Relaxed structures: Lu2Pt

Films of Lu2Pt with (010) faces were cut to different thicknesses. Each has the bulk's composition, and bare surfaces. The in-plane lattice was held at the bulk's, and all atoms relaxed.

The (010) surface of Lu2Pt (Pnma), 4.6 Å film, relaxed in r2SCAN:
12
Lattice="8.556 0 0 0 6.961 0 0 0 15.3036" pbc="T T F"
Lu 3.209 2.868 6.332
Lu 7.487 2.868 6.332
Lu 1.07 6.348 6.332
Lu 5.348 6.348 6.332
Pt 1.07 1.74 7.652
Pt 5.348 1.74 7.652
Pt 3.209 5.221 7.652
Pt 7.487 5.221 7.652
Lu 3.209 0.613 8.972
Lu 7.487 0.613 8.972
Lu 1.07 4.093 8.972
Lu 5.348 4.093 8.972

The (010) surface of Lu2Pt (Pnma), 4.6 Å film, relaxed in PBEsol:
12
Lattice="8.4899 0 0 0 6.8919 0 0 0 15.3036" pbc="T T F"
Lu 3.184 2.83 6.334
Lu 7.428 2.83 6.335
Lu 1.061 6.276 6.334
Lu 5.306 6.276 6.335
Pt 1.061 1.723 7.651
Pt 5.306 1.723 7.652
Pt 3.184 5.169 7.651
Pt 7.429 5.169 7.652
Lu 3.183 0.616 8.969
Lu 7.429 0.616 8.969
Lu 1.062 4.062 8.969
Lu 5.306 4.062 8.969

The (010) surface of Lu2Pt (Pnma), 6.9 Å film, relaxed in r2SCAN:
18
Lattice="8.556 0 0 0 6.961 0 0 0 17.6073" pbc="T T F"
Lu 7.788 2.533 6.321
Lu 5.046 6.014 6.321
Pt 5.184 1.788 6.769
Lu 2.815 3.304 6.77
Pt 7.65 5.269 6.769
Lu 1.463 6.784 6.77
Lu 6.993 0.222 8.804
Lu 3.721 0.925 8.804
Pt 0.815 1.701 8.804
Lu 5.841 3.703 8.804
Lu 0.557 4.405 8.804
Pt 3.463 5.181 8.804
Pt 5.184 1.788 10.838
Lu 2.815 3.304 10.838
Pt 7.65 5.269 10.838
Lu 1.463 6.784 10.838
Lu 7.788 2.533 11.287
Lu 5.046 6.014 11.287

The (010) surface of Lu2Pt (Pnma), 6.9 Å film, relaxed in PBEsol:
18
Lattice="8.4899 0 0 0 6.8919 0 0 0 17.6073" pbc="T T F"
Lu 7.749 2.493 6.348
Lu 4.986 5.939 6.348
Pt 5.142 1.772 6.774
Lu 2.774 3.277 6.785
Pt 7.592 5.218 6.774
Lu 1.471 6.723 6.785
Lu 6.921 0.208 8.804
Lu 3.687 0.938 8.804
Pt 0.785 1.69 8.804
Lu 5.814 3.653 8.804
Lu 0.558 4.384 8.804
Pt 3.46 5.136 8.804
Pt 5.142 1.772 10.833
Lu 2.774 3.277 10.823
Pt 7.592 5.218 10.833
Lu 1.471 6.723 10.823
Lu 7.749 2.493 11.259
Lu 4.986 5.939 11.259

The (010) surface of Lu2Pt (Pnma), 9.2 Å film, relaxed in r2SCAN:
24
Lattice="8.556 0 0 0 6.961 0 0 0 19.9109" pbc="T T F"
Lu 7.813 2.624 6.258
Lu 5.021 6.104 6.258
Lu 2.81 3.22 6.684
Lu 1.468 6.701 6.684
Pt 5.246 1.784 6.868
Pt 7.588 5.264 6.868
Pt 0.903 1.811 8.425
Pt 3.375 5.292 8.425
Lu 7.07 0.285 8.669
Lu 5.764 3.765 8.669
Lu 3.634 1.007 8.889
Lu 0.644 4.487 8.889
Lu 7.912 2.474 11.022
Lu 4.922 5.954 11.022
Lu 2.792 3.196 11.242
Lu 1.486 6.676 11.242
Pt 5.181 1.669 11.486
Pt 7.653 5.15 11.486
Pt 0.968 1.697 13.043
Pt 3.31 5.177 13.043
Lu 7.088 0.26 13.227
Lu 5.746 3.741 13.227
Lu 3.535 0.857 13.653
Lu 0.743 4.337 13.653

The (010) surface of Lu2Pt (Pnma), 9.2 Å film, relaxed in PBEsol:
24
Lattice="8.4899 0 0 0 6.8919 0 0 0 19.9109" pbc="T T F"
Lu 7.766 2.563 6.288
Lu 4.969 6.009 6.288
Lu 2.769 3.194 6.716
Lu 1.476 6.64 6.716
Pt 5.196 1.756 6.875
Pt 7.539 5.202 6.875
Pt 0.882 1.778 8.478
Pt 3.363 5.224 8.478
Lu 6.996 0.26 8.686
Lu 5.739 3.706 8.686
Lu 3.614 1.009 8.906
Lu 0.631 4.455 8.906
Lu 7.859 2.437 11.005
Lu 4.876 5.883 11.005
Lu 2.751 3.186 11.225
Lu 1.494 6.632 11.225
Pt 5.127 1.668 11.433
Pt 7.608 5.113 11.433
Pt 0.951 1.69 13.036
Pt 3.294 5.136 13.036
Lu 7.014 0.252 13.195
Lu 5.721 3.698 13.195
Lu 3.521 0.883 13.623
Lu 0.724 4.329 13.623
